Relaxed structures: MoF3

In MoF3, every F atom was replaced by Cl or Br. Each began in the structure of MoF3, and the atoms and the lattice relaxed within its symmetry.

MoF3 (Pm-3m), spin-polarized, unstable to distortion according to a learned potential, relaxed in r2SCAN (VASP):
{"group": "Pm-3m", "cell": {"a": 4.108}, "sites": [["F", "3d", 0, 0, 0.5], ["Mo", "1a", 0, 0, 0]]}

MoF3 (Pm-3m), spin-polarized, unstable to distortion according to a learned potential, relaxed in PBEsol (Quantum ESPRESSO):
{"group": "Pm-3m", "cell": {"a": 4.077}, "sites": [["F", "3d", 0, 0, 0.5], ["Mo", "1a", 0, 0, 0]]}

MoF3 (Pm-3m), spin-polarized, unstable to distortion according to a learned potential, relaxed in LDA (GPAW) (doubtful):
{"group": "Pm-3m", "cell": {"a": 3.947}, "sites": [["F", "3d", 0, 0, 0.5], ["Mo", "1a", 0, 0, 0]]}

MoF3 (Pm-3m), spin-polarized, unstable to distortion according to a learned potential, relaxed in SCAN+rVV10 (VASP):
{"group": "Pm-3m", "cell": {"a": 4.097}, "sites": [["F", "3d", 0, 0, 0.5], ["Mo", "1a", 0, 0, 0]]}

MoF3 (Pm-3m), spin-polarized, unstable to distortion according to a learned potential, relaxed in AM05 (SIESTA):
{"group": "Pm-3m", "cell": {"a": 4.081}, "sites": [["F", "3d", 0, 0, 0.5], ["Mo", "1a", 0, 0, 0]]}

MoCl3 (Pm-3m), unstable to distortion according to a learned potential, relaxed in r2SCAN (VASP):
{"group": "Pm-3m", "cell": {"a": 4.774}, "sites": [["Cl", "3d", 0, 0, 0.5], ["Mo", "1a", 0, 0, 0]]}

MoCl3 (Pm-3m), unstable to distortion according to a learned potential, relaxed in PBEsol (Quantum ESPRESSO):
{"group": "Pm-3m", "cell": {"a": 4.718}, "sites": [["Cl", "3d", 0, 0, 0.5], ["Mo", "1a", 0, 0, 0]]}

MoCl3 (Pm-3m), unstable to distortion according to a learned potential, relaxed in LDA (GPAW):
{"group": "Pm-3m", "cell": {"a": 4.672}, "sites": [["Cl", "3d", 0, 0, 0.5], ["Mo", "1a", 0, 0, 0]]}

MoCl3 (Pm-3m), unstable to distortion according to a learned potential, relaxed in SCAN+rVV10 (VASP):
{"group": "Pm-3m", "cell": {"a": 4.751}, "sites": [["Cl", "3d", 0, 0, 0.5], ["Mo", "1a", 0, 0, 0]]}

MoCl3 (Pm-3m), unstable to distortion according to a learned potential, relaxed in AM05 (SIESTA):
{"group": "Pm-3m", "cell": {"a": 4.713}, "sites": [["Cl", "3d", 0, 0, 0.5], ["Mo", "1a", 0, 0, 0]]}

MoBr3 (Pm-3m), spin-polarized, not the ground state, unstable to distortion according to a learned potential, relaxed in r2SCAN (VASP) (doubtful):
{"group": "Pm-3m", "cell": {"a": 5.086}, "sites": [["Br", "3d", 0, 0, 0.5], ["Mo", "1a", 0, 0, 0]]}

MoBr3 (Pm-3m), spin-polarized, not the ground state, unstable to distortion according to a learned potential, relaxed in PBEsol (Quantum ESPRESSO) (doubtful):
{"group": "Pm-3m", "cell": {"a": 5.132}, "sites": [["Br", "3d", 0, 0, 0.5], ["Mo", "1a", 0, 0, 0]]}

MoBr3 (Pm-3m), spin-polarized, not the ground state, unstable to distortion according to a learned potential, relaxed in LDA (GPAW):
{"group": "Pm-3m", "cell": {"a": 4.986}, "sites": [["Br", "3d", 0, 0, 0.5], ["Mo", "1a", 0, 0, 0]]}

MoBr3 (Pm-3m), spin-polarized, not the ground state, unstable to distortion according to a learned potential, relaxed in AM05 (SIESTA):
{"group": "Pm-3m", "cell": {"a": 5.029}, "sites": [["Br", "3d", 0, 0, 0.5], ["Mo", "1a", 0, 0, 0]]}
